CsAuTe2Se (C2/c)

The starting structure is a calculated one, made by putting other elements into a structure from the Materials Project or the Crystallography Open Database and relaxing it with the learned potential PET-OMat.

Method
HSE06: hybrid DFT (our DFT code), gave the structure
r2SCAN: meta-GGA DFT (our DFT code), relaxed for itself
TPSS: meta-GGA DFT (VASP), at the HSE06 geometry

Computing times, on virtual CPUs of a shared AMD EPYC server
Method | k-points | One run
HSE06 (our DFT code) | 5×5×4 | 94 s on 8 CPUs
HSE06 (VASP) | 3×3×2 | not given
r2SCAN (our DFT code) | 5×5×4 | 1.8 min on 2 CPUs
TPSS (VASP) | 5×5×4 | not given
One run is the wall time to compute the 10-atom cell from scratch, at fixed geometry with those k-points, plus any analysis of its bands, orbitals and charges, which differs between methods. Semilocal runs correct the energies, forces and stresses of HSE06 (VASP) for a coarse k-mesh, and a single run's time leaves them out.

Spin-orbit coupling is left out of the properties listed below, though the crystal holds Te.

Structure
The crystal is monoclinic (C2/c). Its primitive cell in extended XYZ format, in Å:
10
Lattice="3.4733 -6.8969 0.1879 3.4733 6.8969 0.1879 -2.5829 0 8.0413" pbc="T T T"
Se 2.828 4.426 2.198
Se 1.536 -4.426 6.219
Te 4.985 -0.932 0.766
Te -0.622 0.932 7.651
Te 0.67 -0.932 3.63
Te 3.694 0.932 4.787
Cs 2.828 -4.433 2.198
Cs 1.536 4.433 6.219
Au 2.828 -0.712 2.198
Au 1.536 0.712 6.219

Stability
At 0 K, PBEsol in our DFT code finds no imaginary vibration at the zone centre.

Properties
Property | Method and value
Band gap (eV) | HSE06 gives 1.40, r2SCAN gives 0.92, TPSS gives 0.86
Formation energy (eV/atom) | HSE06 gives −0.510, r2SCAN gives −0.535
Volume per atom (Å³) | HSE06 gives 39.20, r2SCAN gives 37.87
Harmonic-mean electron mass (m_e) | r2SCAN gives 0.866, TPSS gives 0.897

In HSE06 the gap is nearly direct. PBEsol in our DFT code disagrees on the harmonic-mean electron mass, giving 0.167 m_e. The machine-learned potential MACE-MPA-0 has no result, as it relaxes the parent to another structure.